Relaxed structures: Pt2GeSi

The outermost plane of Ge on both faces of a (100) film of Pt2GeSi was replaced by Ti, Sn or Ta. The film has 12 atoms in its cell. They relaxed, at the in-plane lattice that an earlier step gave it.

A (100) film of Pt2GeSi, about 8 Å thick ({110} on the underlying tetragonal axes), with Ti for the outermost Ge, relaxed in PBE:
12
Lattice="4.981 0.0002 0 -0.0002 5.0494 0 0 0 18.2835" pbc="T T F"
Ti 2.491 0.761 6.61
Pt 2.49 3.354 6.647
Si 0 4.194 6.688
Pt 0 1.669 6.774
Si 0 0.906 9.142
Pt 2.49 1.66 9.142
Pt 0 3.501 9.142
Ge 2.49 4.216 9.142
Pt 0 1.669 11.509
Pt 2.49 3.354 11.637
Si 0 4.194 11.595
Ti 2.491 0.761 11.673
